Crystal record: Na2TeO4 (Cmcm)

This crystal was derived from Na2SO4 (Cmcm) by replacing S by Te.

How was it computed?
We optimised the atoms and lattice with plane-wave PBEsol in VASP, keeping the symmetry. We then ran the hybrid HSE06@PBE (GPAW) and revTPSS (VASP) on the result. For comparison we relaxed it with the machine-learned potential MACE-MPA-0.

Computing times, on virtual CPUs of a shared Intel Xeon server
Method | k-points | One run
PBEsol (VASP) | 5×5×4 | not given
revTPSS (VASP) | 5×5×4 | not given
HSE06@PBE (GPAW) | 3×3×2 | 2.5 min on 4 CPUs
MACE-MPA-0 | n/a | under 1 s on 1 CPU
One run is the wall time to compute the 14-atom cell from scratch, at fixed geometry with those k-points, plus any analysis of its bands, orbitals and charges, which differs between methods.

Spin-orbit coupling is left out of the properties listed below, though the crystal holds Te.

Where are the atoms?
The crystal is orthorhombic (Cmcm). Its primitive cell in extended XYZ format, in Å:
14
Lattice="3.1199 -4.8534 0 3.1199 4.8534 0 0 0 7.1731" pbc="T T T"
O 3.12 2.332 3.9
O 3.12 -2.332 0.314
O 3.12 -2.332 3.273
O 3.12 2.332 6.859
O 1.451 0.306 1.793
O 4.789 -0.306 5.38
O 4.789 0.306 1.793
O 1.451 -0.306 5.38
Na 3.12 3.143 1.793
Na 3.12 -3.143 5.38
Na 3.12 0 0
Na 3.12 0 3.587
Te 3.12 -3.407 1.793
Te 3.12 3.407 5.38

Te has 4 O at 1.83 to 1.85 Å.

What is known of its stability?
At 0 K, PBEsol finds a vibration that is very soft or unstable.

What does the calculation predict?
Property | Method and value
Band gap (eV) | PBEsol gives 2.18, HSE06@PBE gives 4.02, revTPSS gives 2.49
Formation energy (eV/atom) | PBEsol gives −1.379, MACE-MPA-0 gives −1.502
Volume per atom (Å³) | PBEsol gives 15.52, MACE-MPA-0 gives 16.16
Bulk modulus (GPa) | MACE-MPA-0 gives 34
Harmonic-mean electron mass (m_e) | PBEsol gives 0.512, revTPSS gives 0.528
Mean electronic permittivity | PBEsol gives 2.81
Highest TO phonon at Γ (cm⁻¹) | PBEsol gives 813, MACE-MPA-0 gives 772

In PBEsol the valence edge is mainly O p.